Relaxed structures: Au3AgSn4

Biaxial strain was applied to Au3AgSn4 in the (0001) plane. Positive strain is tensile. Indices refer to the conventional cell of the ordered crystal (R3). The atoms and the rest of the lattice relaxed, so that the only stress is the imposed one.

Au3AgSn4 (R3), -0.5% biaxial strain in the (0001) plane, relaxed in PBE (VASP):
{"group": "R3", "cell": {"a": 8.711, "c": 8.351}, "sites": [["Ag", "3a", 0, 0, 0.8447], ["Au", "9b", 0.0028, 0.5303, 0.7171], ["Sn", "3a", 0, 0, 0.2283], ["Sn", "9b", 0.0557, 0.4991, 0.2586]]}

Au3AgSn4 (R3), +0.5% biaxial strain in the (0001) plane, relaxed in PBE (VASP):
{"group": "R3", "cell": {"a": 8.798, "c": 8.216}, "sites": [["Ag", "3a", 0, 0, 0.8457], ["Au", "9b", 0.0025, 0.5308, 0.7165], ["Sn", "3a", 0, 0, 0.2288], ["Sn", "9b", 0.0545, 0.4981, 0.2587]]}

Au3AgSn4 (R3), +1% biaxial strain in the (0001) plane, relaxed in PBE (VASP):
{"group": "R3", "cell": {"a": 8.842, "c": 8.153}, "sites": [["Ag", "3a", 0, 0, 0.8464], ["Au", "9b", 0.0023, 0.5309, 0.716], ["Sn", "3a", 0, 0, 0.2291], ["Sn", "9b", 0.054, 0.4978, 0.2588]]}

Au3AgSn4 (R3), +1% biaxial strain in the (0001) plane, other dimensions held, relaxed in PBE (VASP):
{"group": "R3", "cell": {"a": 8.842, "c": 8.282}, "sites": [["Ag", "3a", 0, 0, 0.8451], ["Au", "9b", 0.0024, 0.5242, 0.7167], ["Sn", "3a", 0, 0, 0.2291], ["Sn", "9b", 0.0539, 0.5039, 0.2585]]}
